Relaxed structures: NbTe2

The amount of Bi in NbTe2 was varied, by putting it in place of one Te atom in cells of 27, 12 and 6 atoms. In each cell the atoms and the lattice relaxed.

NbTe2 (P-3m1), relaxed in optB86b-vdW (VASP):
{"group": "P-3m1", "cell": {"a": 3.667, "c": 6.81}, "sites": [["Nb", "1a", 0, 0, 0], ["Te", "2d", "1/3", "2/3", 0.2699]]}

Bi substituting for Te in NbTe2 (P-3m1), 5.56% Bi, relaxed in r2SCAN+D3(BJ) (our DFT code) (doubtful: the cells may differ in a second way, such as a distortion that only some of them made, so their differences needn't come from the stated change):
{"group": "R3m", "cell": {"a": 11.046, "c": 20.448}, "sites": [["Bi", "3a", 0, 0, 0.6797], ["Nb", "9b", 0.1939, 0.0969, 0.1118], ["Nb", "9b", 0.2014, 0.4027, 0.1116], ["Nb", "9b", 0.2213, 0.4425, 0.4449], ["Te", "3a", 0, 0, 0.0119], ["Te", "3a", 0, 0, 0.3774], ["Te", "9b", 0.1063, 0.2126, 0.2103], ["Te", "9b", 0.1063, 0.5532, 0.5292], ["Te", "9b", 0.1086, 0.2173, 0.5267], ["Te", "18c", 0.0081, 0.3353, 0.6879]]}

Bi substituting for Te in NbTe2 (P-3m1), 5.56% Bi, relaxed in rVV10 (our DFT code) (doubtful: the cells may differ in a second way, such as a distortion that only some of them made, so their differences needn't come from the stated change):
{"group": "R3m", "cell": {"a": 11.21, "c": 20.739}, "sites": [["Bi", "3a", 0, 0, 0.6792], ["Nb", "9b", 0.1911, 0.0956, 0.1116], ["Nb", "9b", 0.2006, 0.4011, 0.1115], ["Nb", "9b", 0.2213, 0.4426, 0.4452], ["Te", "3a", 0, 0, 0.0105], ["Te", "3a", 0, 0, 0.3777], ["Te", "9b", 0.1056, 0.5528, 0.5293], ["Te", "9b", 0.1064, 0.2128, 0.211], ["Te", "9b", 0.1086, 0.2172, 0.527], ["Te", "18c", 0.0082, 0.3352, 0.6876]]}

Bi substituting for Te in NbTe2 (P-3m1), 12.5% Bi, relaxed in r2SCAN+D3(BJ) (our DFT code):
{"group": "P3m1", "cell": {"a": 7.376, "c": 6.758}, "sites": [["Bi", "1a", 0, 0, 0.7099], ["Nb", "1c", "2/3", "1/3", 0.0016], ["Nb", "3d", 0.1679, 0.3358, 0.0036], ["Te", "1b", "1/3", "2/3", 0.2694], ["Te", "3d", 0.3318, 0.1659, 0.269], ["Te", "3d", 0.5008, 0.0015, 0.7338]]}

Bi substituting for Te in NbTe2 (P-3m1), 12.5% Bi, relaxed in rVV10 (our DFT code):
{"group": "P3m1", "cell": {"a": 7.482, "c": 6.865}, "sites": [["Bi", "1a", 0, 0, 0.709], ["Nb", "1c", "2/3", "1/3", 0.0013], ["Nb", "3d", 0.1687, 0.3373, 0.004], ["Te", "1b", "1/3", "2/3", 0.2715], ["Te", "3d", 0.3318, 0.1659, 0.2693], ["Te", "3d", 0.5008, 0.0016, 0.7328]]}

Bi substituting for Te in NbTe2 (P-3m1), 25% Bi, relaxed in r2SCAN+D3(BJ) (our DFT code):
6
Lattice="3.6167 0 0 -1.8084 3.1322 0 0 0 14.2021" pbc="T T T"
Bi 0 2.088 2.012
Te 1.808 1.044 5.282
Nb 0 0 7.123
Te 0 2.088 8.966
Te 1.808 1.044 12.256
Nb 0 0 14.067

Bi substituting for Te in NbTe2 (P-3m1), 25% Bi, relaxed in rVV10 (our DFT code):
6
Lattice="3.6689 0 0 -1.8344 3.1773 0 0 0 14.3634" pbc="T T T"
Bi 0 2.118 2.05
Te 1.834 1.059 5.333
Nb 0 0 7.209
Te 0 2.118 9.086
Te 1.834 1.059 12.376
Nb 0 0 14.219

Bi substituting for Te in NbTe2 (P-3m1), 25% Bi, relaxed in optB86b-vdW (VASP):
6
Lattice="3.6057 0 0 -1.8028 3.1226 0 0 0 14.0525" pbc="T T T"
Bi 0 2.082 2.036
Te 1.803 1.041 5.178
Nb 0 0 7.041
Te 0 2.082 8.907
Te 1.803 1.041 12.094
Nb 0 0 13.928
